FeCo3Ni4B4 (Amm2)

This crystal was derived from FeNiB (Fmmm) by replacing 75% of the Fe by Co in an ordered pattern.

How was it computed?
VASP relaxed the cell in r2SCAN, with PBE PAW potentials (B, Fe, Co, Ni), a 520 eV cutoff, Gaussian smearing of 0.1 eV. A copy was also relaxed with PBEsol (VASP) and the machine-learned potential PET-OMat-S.

Computing times, on virtual CPUs of a shared Intel Xeon server
Method | k-points | One run
r2SCAN (VASP) | 7×6×6 | 6 min on 16 CPUs
PBEsol (VASP) | 7×6×6 | 3 min on 8 CPUs
LAK (VASP) | 7×6×6 | 10 min on 12 CPUs
PET-OMat-S | n/a | under 1 s on 1 CPU
One run is the wall time to compute the 12-atom cell from scratch, at fixed geometry with those k-points, plus any analysis of its bands, orbitals and charges, which differs between methods.

r2SCAN tends to overstate a metal's moments. The spins were started parallel, and another order may lie lower.

Where are the atoms?
The crystal is orthorhombic (Amm2). Its primitive cell in POSCAR format:
FeCo3Ni4B4
1.0
-4.1883 0 0
0 -3.4908 -3.5602
0 -3.4908 3.5602
B Fe Co Ni
4 1 3 4
Direct
0.2376 0.5101 0.9927
0.7624 0.9927 0.5101
0.7624 0.5101 0.9927
0.2376 0.9927 0.5101
0.5 0.1665 0.1665
0 0.6628 0.6628
0.5 0.8311 0.8311
0 0.3306 0.3306
0.5 0.3283 0.6688
0 0.836 0.1703
0.5 0.6688 0.3283
0 0.1703 0.836

What does the calculation predict?
Formation energy (eV/atom): r2SCAN gives −0.230, PBEsol gives −0.318, PET-OMat-S gives −0.262
Spin moment per atom (μB): r2SCAN gives 0.58, PBEsol gives 0.35
Volume per atom (Å³): r2SCAN gives 8.68, PBEsol gives 8.46, PET-OMat-S gives 8.70
Bulk modulus (GPa): PET-OMat-S gives 254

It has no band gap in r2SCAN, and the states at the Fermi level are mainly Ni d and Co d.

What is known of its stability?
At 0 K, PET-OMat-S finds no imaginary vibration at the zone centre. Its r2SCAN energy of mixing from FeNiB and CoNiB in the Fmmm structure is −13 meV/atom.